Relaxed structures: Ta2VC3

Biaxial strain was applied to Ta2VC3 in the (100) plane. Positive strain is tensile. Indices refer to the conventional cell of the ordered crystal (Immm). On the cubic axes of the simpler crystal in which V and Ta aren't told apart, (100) is of the type {110}. The atoms and the rest of the lattice relaxed, so that the only stress is the imposed one.

Ta2VC3 (Immm), -1.5% biaxial strain in the (100) plane, relaxed in LDA (GPAW):
{"group": "Immm", "cell": {"a": 3.088, "b": 4.267, "c": 9.012}, "sites": [["C", "2d", 0, 0.5, 0], ["C", "4j", 0, 0.5, 0.3383], ["Ta", "4i", 0, 0, 0.3343], ["V", "2a", 0, 0, 0]]}

Ta2VC3 (Immm), -0.75% biaxial strain in the (100) plane, relaxed in LDA (GPAW):
{"group": "Immm", "cell": {"a": 3.073, "b": 4.299, "c": 9.08}, "sites": [["C", "2d", 0, 0.5, 0], ["C", "4j", 0, 0.5, 0.3383], ["Ta", "4i", 0, 0, 0.3344], ["V", "2a", 0, 0, 0]]}

Ta2VC3 (Immm), +0.75% biaxial strain in the (100) plane, relaxed in LDA (GPAW):
{"group": "Immm", "cell": {"a": 3.044, "b": 4.364, "c": 9.218}, "sites": [["C", "2d", 0, 0.5, 0], ["C", "4j", 0, 0.5, 0.3384], ["Ta", "4i", 0, 0, 0.3348], ["V", "2a", 0, 0, 0]]}

Ta2VC3 (Immm), +1.5% biaxial strain in the (100) plane, relaxed in LDA (GPAW):
{"group": "Immm", "cell": {"a": 3.03, "b": 4.397, "c": 9.286}, "sites": [["C", "2d", 0, 0.5, 0], ["C", "4j", 0, 0.5, 0.3384], ["Ta", "4i", 0, 0, 0.335], ["V", "2a", 0, 0, 0]]}

Ta2VC3 (Immm), +1.5% biaxial strain in the (100) plane, other dimensions held, relaxed in LDA (GPAW):
{"group": "Immm", "cell": {"a": 3.058, "b": 4.397, "c": 9.286}, "sites": [["C", "2d", 0, 0.5, 0], ["C", "4j", 0, 0.5, 0.338], ["Ta", "4i", 0, 0, 0.335], ["V", "2a", 0, 0, 0]]}
